Relaxed structures: NaCrS2

In NaCrS2, every Na atom was replaced by Li or Ag. Each began in the structure of NaCrS2, and the atoms and the lattice relaxed within its symmetry.

AgCrS2 (P-3m1), spin-polarized, unstable to distortion according to a learned potential, relaxed in PBEsol (VASP):
{"group": "P-3m1", "cell": {"a": 3.504, "c": 6.177}, "sites": [["Ag", "1b", 0, 0, 0.5], ["Cr", "1a", 0, 0, 0], ["S", "2d", "1/3", "2/3", 0.7923]]}

AgCrS2 (P-3m1), held on the lattice of NaCrS2, spin-polarized, relaxed in PBEsol (VASP):
{"group": "P-3m1", "cell": {"a": 3.52, "c": 6.521}, "sites": [["Ag", "1b", 0, 0, 0.5], ["Cr", "1a", 0, 0, 0], ["S", "2d", "1/3", "2/3", 0.7985]]}
